Crystal record: ZrGe2C3 (Imm2)

This crystal was modelled from ZrSi2C3 (Imm2; itself made from SiC by substitution) by replacing Si by Ge.

We optimised the atoms and lattice with plane-wave PBEsol in Quantum ESPRESSO, keeping the symmetry. We then ran G0W0@r2SCAN (VASP) on the result. For comparison we relaxed it with the machine-learned potential PET-OMat-S.

Computing times, on virtual CPUs of a shared Intel Xeon server
Method | k-points | One run
PBEsol (Quantum ESPRESSO) | 9×9×9 | 2 min on 4 CPUs
r2SCAN (VASP) | 9×9×9 | not given
TASK (GPAW) | 9×9×9 | not given
B3LYP (VASP) | 5×5×5 | not given
HSE06 (VASP) | 5×5×5 | not given
G0W0@r2SCAN (VASP) | 4×4×4 | not given
PET-OMat-S | n/a | under 1 s on 1 CPU
One run is the wall time to compute the 6-atom cell from scratch, at fixed geometry with those k-points, plus any analysis of its bands, orbitals and charges, which differs between methods.

The G0W0@r2SCAN gap is rough, as its basis and k-mesh aren't fully converged. The formation energy's elemental references include diamond-cubic C.

data_ZrGe2C3
_symmetry_space_group_name_H-M 'Imm2'
_symmetry_Int_Tables_number 44
_cell_length_a 3.32
_cell_length_b 10.223
_cell_length_c 4.71
_cell_angle_alpha 90
_cell_angle_beta 90
_cell_angle_gamma 90
loop_
_atom_site_label
_atom_site_fract_x
_atom_site_fract_y
_atom_site_fract_z
C1 0 0 0.0356
C2 0 0.3212 0.9859
Ge1 0 0.1697 0.2483
Zr1 0 0.5 0.2459

Property | Method and value
Band gap (eV) | PBEsol gives 0.79, G0W0@r2SCAN gives 1.29
Formation energy (eV/atom) | PBEsol gives 0.360, PET-OMat-S gives 0.329
Volume per atom (Å³) | PBEsol gives 13.32, PET-OMat-S gives 13.69
Bulk modulus (GPa) | PBEsol gives 161, PET-OMat-S gives 146
Harmonic-mean electron mass (m_e) | PBEsol gives 0.350
Harmonic-mean hole mass (m_e) | PBEsol gives 0.67

In PBEsol the gap is direct; the valence edge is mainly C p. The hybrid B3LYP in the program VASP disagrees on the band gap, giving 2.13 eV.

At 0 K, PBEsol finds no imaginary vibration at the zone centre. In PBEsol it is unstable against its elements.